Relaxed structures: PuOs2

In PuOs2, every Os atom was replaced by Mn, Fe or Ru. Each began in the structure of PuOs2, and the atoms and the lattice relaxed within its symmetry.

PuOs2 (P63/mmc), spin-polarized, relaxed in LDA:
{"group": "P6_3/mmc", "cell": {"a": 5.288, "c": 8.387}, "sites": [["Os", "2a", 0, 0, 0], ["Os", "6h", 0.1716, 0.3432, 0.75], ["Pu", "4f", "1/3", "2/3", 0.074]]}

PuOs2 (P63/mmc), spin-polarized, relaxed in r2SCAN (doubtful):
{"group": "P6_3/mmc", "cell": {"a": 5.328, "c": 8.776}, "sites": [["Os", "2a", 0, 0, 0], ["Os", "6h", 0.1704, 0.3408, 0.75], ["Pu", "4f", "1/3", "2/3", 0.0688]]}

PuMn2 (P63/mmc), spin-polarized, relaxed in PBEsol (doubtful):
{"group": "P6_3/mmc", "cell": {"a": 5.242, "c": 7.252}, "sites": [["Mn", "2a", 0, 0, 0], ["Mn", "6h", 0.1666, 0.3333, 0.75], ["Pu", "4f", "1/3", "2/3", 0.0607]]}

PuMn2 (P63/mmc), spin-polarized, relaxed in LDA (doubtful):
{"group": "P6_3/mmc", "cell": {"a": 5.155, "c": 7.022}, "sites": [["Mn", "2a", 0, 0, 0], ["Mn", "6h", 0.1667, 0.3333, 0.75], ["Pu", "4f", "1/3", "2/3", 0.0608]]}

PuFe2 (P63/mmc), relaxed in LDA (doubtful: the cells may be in different spin or electronic states, so their differences needn't come from the stated change):
{"group": "P6_3/mmc", "cell": {"a": 4.925, "c": 7.097}, "sites": [["Fe", "2a", 0, 0, 0], ["Fe", "6h", 0.1691, 0.3382, 0.75], ["Pu", "4f", "1/3", "2/3", 0.085]]}

PuFe2 (P63/mmc), relaxed in r2SCAN (doubtful: the cells may be in different spin or electronic states, so their differences needn't come from the stated change):
{"group": "P6_3/mmc", "cell": {"a": 5.083, "c": 6.969}, "sites": [["Fe", "2a", 0, 0, 0], ["Fe", "6h", 0.1691, 0.3382, 0.75], ["Pu", "4f", "1/3", "2/3", 0.0809]]}

PuRu2 (P63/mmc), spin-polarized, relaxed in LDA:
{"group": "P6_3/mmc", "cell": {"a": 5.246, "c": 8.218}, "sites": [["Pu", "4f", "1/3", "2/3", 0.0757], ["Ru", "2a", 0, 0, 0], ["Ru", "6h", 0.1715, 0.343, 0.75]]}

PuRu2 (P63/mmc), spin-polarized, relaxed in r2SCAN (doubtful):
{"group": "P6_3/mmc", "cell": {"a": 5.312, "c": 8.684}, "sites": [["Pu", "4f", "1/3", "2/3", 0.0687], ["Ru", "2a", 0, 0, 0], ["Ru", "6h", 0.1688, 0.3376, 0.75]]}
